Relaxed structures: Lu4Sb3P

In Lu4Sb3P, every Sb atom was replaced by N, As or Bi. Each began in the structure of Lu4Sb3P, and the atoms and the lattice relaxed within its symmetry.

Lu4Bi3P (Pm-3m), held on the lattice of Lu4Sb3P, relaxed in PBEsol:
{"group": "Pm-3m", "cell": {"a": 5.873}, "sites": [["Bi", "3d", 0, 0, 0.5], ["Lu", "1a", 0, 0, 0], ["Lu", "3c", 0, 0.5, 0.5], ["P", "1b", 0.5, 0.5, 0.5]]}
